Relaxed structures: TiPtS2Se2

A uniaxial stress strained TiPtS2Se2 along [1-100]. Positive strain is tensile. The atoms and the rest of the lattice relaxed, so that the only stress is the imposed one.

TiPtS2Se2 (P3m1), relaxed in r2SCAN+D3(BJ) (our DFT code):
{"group": "P3m1", "cell": {"a": 3.556, "c": 11.289}, "sites": [["Pt", "1a", 0, 0, 0.4883], ["S", "1b", "1/3", "2/3", 0.1299], ["S", "1c", "2/3", "1/3", 0.3784], ["Se", "1b", "1/3", "2/3", 0.6101], ["Se", "1c", "2/3", "1/3", 0.8776], ["Ti", "1a", 0, 0, 0.0157]]}

TiPtS2Se2 (P3m1), relaxed in rVV10 (our DFT code):
{"group": "P3m1", "cell": {"a": 3.621, "c": 11.205}, "sites": [["Pt", "1a", 0, 0, 0.4891], ["S", "1b", "1/3", "2/3", 0.1305], ["S", "1c", "2/3", "1/3", 0.3762], ["Se", "1b", "1/3", "2/3", 0.6146], ["Se", "1c", "2/3", "1/3", 0.8739], ["Ti", "1a", 0, 0, 0.0157]]}

TiPtS2Se2 (P3m1), relaxed in HSE06+D3(BJ) (our DFT code):
{"group": "P3m1", "cell": {"a": 3.517, "c": 10.775}, "sites": [["Pt", "1a", 0, 0, 0.4897], ["S", "1b", "1/3", "2/3", 0.1339], ["S", "1c", "2/3", "1/3", 0.3753], ["Se", "1b", "1/3", "2/3", 0.6164], ["Se", "1c", "2/3", "1/3", 0.8706], ["Ti", "1a", 0, 0, 0.0141]]}

TiPtS2Se2 (P3m1), relaxed in optB88-vdW (CP2K):
{"group": "P3m1", "cell": {"a": 3.59, "c": 11.33}, "sites": [["Pt", "1a", 0, 0, 0.486], ["S", "1b", "1/3", "2/3", 0.1318], ["S", "1c", "2/3", "1/3", 0.3748], ["Se", "1b", "1/3", "2/3", 0.6114], ["Se", "1c", "2/3", "1/3", 0.8781], ["Ti", "1a", 0, 0, 0.0179]]}

TiPtS2Se2 (P3m1), -1% uniaxial strain along [1-100], relaxed in r2SCAN+D3(BJ) (our DFT code):
{"group": "Cm", "cell": {"a": 6.098, "b": 3.565, "c": 11.332, "beta": 90.33}, "sites": [["Pt", "2a", 0.4996, 0.5, 0.5118], ["S", "2a", 0.1661, 0.5, 0.622], ["S", "2a", 0.3332, 0, 0.87], ["Se", "2a", 0.1679, 0.5, 0.1223], ["Se", "2a", 0.3332, 0, 0.3897], ["Ti", "2a", 0.5, 0.5, 0.9843]]}

TiPtS2Se2 (P3m1), -1% uniaxial strain along [1-100], relaxed in rVV10 (our DFT code):
{"group": "Cm", "cell": {"a": 6.21, "b": 3.631, "c": 11.26, "beta": 90.32}, "sites": [["Pt", "2a", 0.4995, 0.5, 0.5112], ["S", "2a", 0.1661, 0.5, 0.6242], ["S", "2a", 0.3335, 0, 0.8693], ["Se", "2a", 0.1682, 0.5, 0.1257], ["Se", "2a", 0.3332, 0, 0.3855], ["Ti", "2a", 0.4995, 0.5, 0.9841]]}

TiPtS2Se2 (P3m1), -1% uniaxial strain along [1-100], relaxed in HSE06+D3(BJ) (our DFT code):
{"group": "Cm", "cell": {"a": 6.031, "b": 3.526, "c": 10.816, "beta": 90.33}, "sites": [["Pt", "2a", 0.4997, 0.5, 0.5105], ["S", "2a", 0.1661, 0.5, 0.6251], ["S", "2a", 0.3332, 0, 0.8659], ["Se", "2a", 0.1677, 0.5, 0.1291], ["Se", "2a", 0.3334, 0, 0.3835], ["Ti", "2a", 0.4999, 0.5, 0.9858]]}

TiPtS2Se2 (P3m1), -2% uniaxial strain along [1-100], relaxed in r2SCAN+D3(BJ) (our DFT code):
{"group": "Cm", "cell": {"a": 6.037, "b": 3.575, "c": 11.378, "beta": 90.73}, "sites": [["Pt", "2a", 0.499, 0.5, 0.5121], ["S", "2a", 0.1655, 0.5, 0.6224], ["S", "2a", 0.3331, 0, 0.8697], ["Se", "2a", 0.1693, 0.5, 0.122], ["Se", "2a", 0.3328, 0, 0.3897], ["Ti", "2a", 0.0003, 0, 0.9841]]}

TiPtS2Se2 (P3m1), -2% uniaxial strain along [1-100], relaxed in rVV10 (our DFT code):
{"group": "Cm", "cell": {"a": 6.147, "b": 3.639, "c": 11.319, "beta": 90.68}, "sites": [["Pt", "2a", 0.499, 0.5, 0.5116], ["S", "2a", 0.1655, 0.5, 0.6246], ["S", "2a", 0.3333, 0, 0.869], ["Se", "2a", 0.1695, 0.5, 0.1252], ["Se", "2a", 0.3328, 0, 0.3857], ["Ti", "2a", 0.4998, 0.5, 0.9838]]}

TiPtS2Se2 (P3m1), -2% uniaxial strain along [1-100], relaxed in HSE06+D3(BJ) (our DFT code):
{"group": "Cm", "cell": {"a": 5.97, "b": 3.536, "c": 10.855, "beta": 90.7}, "sites": [["Pt", "2a", 0.4993, 0.5, 0.5108], ["S", "2a", 0.1655, 0.5, 0.6255], ["S", "2a", 0.333, 0, 0.8656], ["Se", "2a", 0.169, 0.5, 0.1289], ["Se", "2a", 0.3334, 0, 0.3834], ["Ti", "2a", 0.4998, 0.5, 0.9857]]}

TiPtS2Se2 (P3m1), -3% uniaxial strain along [1-100], relaxed in r2SCAN+D3(BJ) (our DFT code):
{"group": "Cm", "cell": {"a": 5.975, "b": 3.584, "c": 11.424, "beta": 91.19}, "sites": [["Pt", "2a", 0.4984, 0.5, 0.5123], ["S", "2a", 0.165, 0.5, 0.6228], ["S", "2a", 0.3328, 0, 0.8695], ["Se", "2a", 0.1711, 0.5, 0.1218], ["Se", "2a", 0.332, 0, 0.3896], ["Ti", "2a", 0.0007, 0, 0.9839]]}

TiPtS2Se2 (P3m1), -3% uniaxial strain along [1-100], relaxed in rVV10 (our DFT code):
{"group": "Cm", "cell": {"a": 6.085, "b": 3.649, "c": 11.378, "beta": 91.1}, "sites": [["Pt", "2a", 0.4984, 0.5, 0.512], ["S", "2a", 0.1649, 0.5, 0.625], ["S", "2a", 0.3331, 0, 0.8688], ["Se", "2a", 0.171, 0.5, 0.1248], ["Se", "2a", 0.3322, 0, 0.3859], ["Ti", "2a", 0.0003, 0, 0.9835]]}

TiPtS2Se2 (P3m1), -3% uniaxial strain along [1-100], relaxed in HSE06+D3(BJ) (our DFT code):
{"group": "Cm", "cell": {"a": 5.909, "b": 3.546, "c": 10.89, "beta": 91.1}, "sites": [["Pt", "2a", 0.4989, 0.5, 0.5109], ["S", "2a", 0.1649, 0.5, 0.626], ["S", "2a", 0.3327, 0, 0.8654], ["Se", "2a", 0.1705, 0.5, 0.1288], ["Se", "2a", 0.3332, 0, 0.3832], ["Ti", "2a", 0.4998, 0.5, 0.9856]]}

TiPtS2Se2 (P3m1), -3% uniaxial strain along [1-100], relaxed in optB88-vdW (CP2K):
{"group": "Cm", "cell": {"a": 6.032, "b": 3.618, "c": 11.495, "beta": 91.2}, "sites": [["Pt", "2a", 0.4987, 0.5, 0.5148], ["S", "2a", 0.1654, 0.5, 0.6261], ["S", "2a", 0.3324, 0, 0.8678], ["Se", "2a", 0.1709, 0.5, 0.1208], ["Se", "2a", 0.3322, 0, 0.3887], ["Ti", "2a", 0.0004, 0, 0.9816]]}

TiPtS2Se2 (P3m1), -3% uniaxial strain along [1-100], other dimensions held, relaxed in r2SCAN+D3(BJ) (our DFT code):
{"group": "Cm", "cell": {"a": 5.975, "b": 3.556, "c": 11.285, "beta": 90.0}, "sites": [["Pt", "2a", 0.4994, 0.5, 0.4877], ["S", "2a", 0.1627, 0.5, 0.3756], ["S", "2a", 0.3357, 0, 0.1322], ["Se", "2a", 0.1656, 0.5, 0.8763], ["Se", "2a", 0.3367, 0, 0.6124], ["Ti", "2a", 0.4999, 0.5, 0.0158]]}

TiPtS2Se2 (P3m1), -3% uniaxial strain along [1-100], other dimensions held, relaxed in rVV10 (our DFT code):
{"group": "Cm", "cell": {"a": 6.084, "b": 3.621, "c": 11.205, "beta": 90.0}, "sites": [["Pt", "2a", 0.4988, 0.5, 0.4882], ["S", "2a", 0.1623, 0.5, 0.3733], ["S", "2a", 0.3363, 0, 0.1331], ["Se", "2a", 0.1666, 0.5, 0.8729], ["Se", "2a", 0.336, 0, 0.6165], ["Ti", "2a", 0, 0, 0.016]]}

TiPtS2Se2 (P3m1), -3% uniaxial strain along [1-100], other dimensions held, relaxed in HSE06+D3(BJ) (our DFT code):
{"group": "Cm", "cell": {"a": 5.909, "b": 3.517, "c": 10.773, "beta": 90.0}, "sites": [["Pt", "2a", 0.4993, 0.5, 0.489], ["S", "2a", 0.1624, 0.5, 0.3723], ["S", "2a", 0.3359, 0, 0.1363], ["Se", "2a", 0.1663, 0.5, 0.8696], ["Se", "2a", 0.3366, 0, 0.6185], ["Ti", "2a", 0.4995, 0.5, 0.0143]]}
